Crystal record: MgNi6Ge6 (P6/mmm)

The starting structure is Materials Project mp-1104779.

Method
VASP relaxed the atoms and the lattice in PBE, with PBE PAW potentials (Mg, Ni_pv, Ge_d), a 520 eV cutoff, Gaussian smearing of 0.1 eV and 6×6×4 k-points along the computed cell's own vectors. The spins are collinear and spin–orbit coupling is left out, so no moment has an orbital part. An atom's moment is the part within a sphere round it, so the atoms' moments needn't add up to the cell's.

Computing times, on virtual CPUs of a shared Intel Xeon server
Method | k-points | Work | Runs | Total CPU time
PBE (VASP) | 6×6×4 | 1 cell of 13 atoms, relaxed | 5 | 3.2 h
A total includes any relaxation, mostly from another method's geometry, and further runs for band edges, spin states, other properties or references, whose cells and meshes can differ.

A machine-learned potential finds that the relaxed structure, once disturbed, distorts and gains about 5 meV per atom or more. The PBE formation energy is against the pure elements, each relaxed by the same method, and has no fitted corrections. In a test on known compounds, such values lay typically 0.05 eV per atom from measured enthalpies, and over 0.18 in one case of ten. It doesn't show whether the crystal is stable against other compounds.

Structure
The crystal is hexagonal, P6/mmm (No. 191), with a = 5.084 Å, c = 7.890 Å. These and the sites are of the conventional cell, and the computed one has 13 atoms.

Element | Site | Position | Spin moment in PBE (μB)
Mg | 1a | 0, 0, 0 | 0.00
Ni | 6i | 0, 1/2, 0.2501 | 0.00
Ge | 2c | 1/3, 2/3, 0 | 0.00
Ge | 2d | 1/3, 2/3, 1/2 | 0.00
Ge | 2e | 0, 0, 0.3395 | 0.00

Results
Net spin moment of the 13-atom cell: PBE gives 0.00 μB
Formation energy: PBE gives −0.259 eV/atom
Volume: PBE gives 13.59 Å³ per atom

In PBE the state given has no atom with a moment of 0.1 μB or more, and no gap or one of under 0.1 eV. Its spins started with sizes of 1.5 μB on Ni. The crystal was first relaxed from a start with parallel spins, and two other patterns of signs were then tried at that geometry. Both ended with much the same moments as the first. An order that wasn't tried may lie lower. The relaxation kept the symmetry of the atoms and their starting spins. Any distortions of under 0.02 Å were then averaged out.